Crystal record: Sn4Si4Te9S3 (P1)

This crystal was modelled from SnGeS3 (P21/c) by replacing 75% of the S by Te in an ordered pattern, then replacing Ge by Si.

How was it computed?
The geometry is from rVV10 (our DFT code, 420 eV cutoff). Single-point runs followed with the hybrid HSE06 (VASP) and LAK (VASP).

Computing times, on virtual CPUs of a shared Intel Xeon (Granite Rapids) server
Method | k-points | One run
rVV10 (our DFT code) | 3×2×3 | 2.1 min on 4 CPUs
LAK (VASP) | 3×2×3 | not given
HSE06 (VASP) | 2×1×2 | not given
One run is the wall time to compute the 20-atom cell from scratch, at fixed geometry with those k-points, plus any analysis of its bands, orbitals and charges, which differs between methods.

Spin-orbit coupling is left out of the properties listed below, though the crystal holds Te. The formation energy's elemental references include the S8 molecule. The geometry comes from the rVV10 functional, which tends to make lattice constants too large, by up to about 3%.

Where are the atoms?
The crystal is triclinic (P1). Its primitive cell in POSCAR format:
Sn4Si4Te9S3
1.0
-7.7464 -0.0055 0.0022
0.0923 0.0043 10.8878
1.9266 7.5787 0.0003
Te S Si Sn
9 3 4 4
Direct
0.0269 0.8254 0.941
0.4841 0.1941 0.1833
0.518 0.7139 0.3247
0.5174 0.8227 0.818
0.2399 0.4987 0.8969
0.9719 0.1724 0.0606
0.0298 0.6761 0.4407
0.9593 0.3231 0.5562
0.4857 0.287 0.6835
0.7767 0.4818 0.0846
0.2166 0.9907 0.4124
0.7813 0.0063 0.5846
0.6907 0.2975 0.0048
0.687 0.1871 0.5024
0.3229 0.7172 0.003
0.3072 0.8101 0.4996
0.8564 0.582 0.7638
0.1332 0.0814 0.733
0.1316 0.414 0.2409
0.8634 0.9186 0.2663

What does the calculation predict?
Property | rVV10 | HSE06 | LAK
Band gap (eV) | 0.87 | 1.47 | 1.26
Formation energy (eV/atom) | −0.233 | n/a | n/a
Volume per atom (Å³) | 31.95 | n/a | n/a
Harmonic-mean electron mass (m_e) | 0.429 | n/a | 0.487

In rVV10 the gap is indirect; the valence edge is mainly Te p; the conduction edge is mainly Te p and Si s.